Relaxed structures: Ni2GeSi

A uniaxial stress strained Ni2GeSi along [100]. Positive strain is tensile. Indices refer to the conventional cell of the ordered crystal (Pmc21). The atoms and the rest of the lattice relaxed, so that the only stress is the imposed one.

Ni2GeSi (Pmc21), -1.2% uniaxial strain along [100], relaxed in PBEsol:
{"group": "Pmc2_1", "cell": {"a": 3.379, "b": 5.653, "c": 5.211}, "sites": [["Ge", "2b", 0.5, 0.1643, 0.8179], ["Ni", "2a", 0, 0.0655, 0.5053], ["Ni", "2b", 0.5, 0.4408, 0.4903], ["Si", "2a", 0, 0.338, 0.1865]]}

Ni2GeSi (Pmc21), -2.4% uniaxial strain along [100], relaxed in PBEsol:
{"group": "Pmc2_1", "cell": {"a": 3.338, "b": 5.677, "c": 5.252}, "sites": [["Ge", "2b", 0.5, 0.1666, 0.8174], ["Ni", "2a", 0, 0.0657, 0.5049], ["Ni", "2b", 0.5, 0.4407, 0.4908], ["Si", "2a", 0, 0.3356, 0.1869]]}

Ni2GeSi (Pmc21), -3.6% uniaxial strain along [100], relaxed in PBEsol:
{"group": "Pmc2_1", "cell": {"a": 3.297, "b": 5.701, "c": 5.286}, "sites": [["Ge", "2b", 0.5, 0.1689, 0.8172], ["Ni", "2a", 0, 0.0658, 0.5045], ["Ni", "2b", 0.5, 0.4404, 0.4912], ["Si", "2a", 0, 0.3333, 0.1871]]}

Ni2GeSi (Pmc21), -3.6% uniaxial strain along [100], other dimensions held, relaxed in PBEsol:
{"group": "Pmc2_1", "cell": {"a": 3.297, "b": 5.63, "c": 5.177}, "sites": [["Ge", "2b", 0.5, 0.1669, 0.8193], ["Ni", "2a", 0, 0.0666, 0.506], ["Ni", "2b", 0.5, 0.4394, 0.4895], ["Si", "2a", 0, 0.3356, 0.1851]]}
